Computed properties of Cr2TaNbF12 (I4/mmm)

This crystal was modelled from CrTaF6 (Fm-3m) by rearranging the Cr and Ta atoms into a pattern of space group P4/mmm, then replacing 50% of the Ta by Nb in an ordered pattern.

How was it computed?
The geometry is from r2SCAN (VASP, 520 eV cutoff) under symmetry constraints. Values from PBEsol (VASP) and the machine-learned potential PET-OMat-S follow a separate relaxation.

Computing times, on virtual CPUs of a shared Intel Xeon server
Method | k-points | One run
r2SCAN (VASP) | 6×6×6 | not given
r2SCAN (GPAW) | 6×6×6 | 91 min on 8 CPUs
PBEsol (VASP) | 6×6×6 | not given
HSE06 (VASP) | 3×3×3 | not given
PET-OMat-S | n/a | under 1 s on 1 CPU
One run is the wall time to compute the 16-atom cell from scratch, at fixed geometry with those k-points, plus any analysis of its bands, orbitals and charges, which differs between methods.

A machine-learned potential finds that this structure, once disturbed, distorts and gains at least 7 meV per atom. Bulk Cr2TaNbF12 was computed with parallel spins. At its relaxed geometry under PBEsol, one antiparallel start ends about 345 meV per magnetic atom higher, and no other order was tried.

What does the calculation predict?
Formation energy (eV/atom): r2SCAN gives −2.967, PBEsol gives −2.601
Spin moment per atom (μB): r2SCAN gives 0.22, PBEsol gives 0.27
Volume per atom (Å³): r2SCAN gives 16.05, PBEsol gives 15.83, PET-OMat-S gives 19.06

It has no band gap in r2SCAN.

What is known of its stability?
At 0 K, PET-OMat-S finds it unstable, with imaginary vibration at the zone centre (down to 72i cm⁻¹).

Where are the atoms?
Tetragonal, I4/mmm (No. 139), with a = 5.680 Å, c = 15.919 Å
F 8h (0.255, 0.255, 0), 8f (1/4, 1/4, 1/4), 4e (0, 0, 0.1287), 4e (0, 0, 0.3766)
Cr 4e (0, 0, 0.2493)
Nb 2a (0, 0, 0)
Ta 2b (0, 0, 1/2)

Ta has 6 F at 1.96 to 1.97 Å; Nb has 6 F at 2.05 Å; Cr has 6 F at 1.92 to 2.03 Å.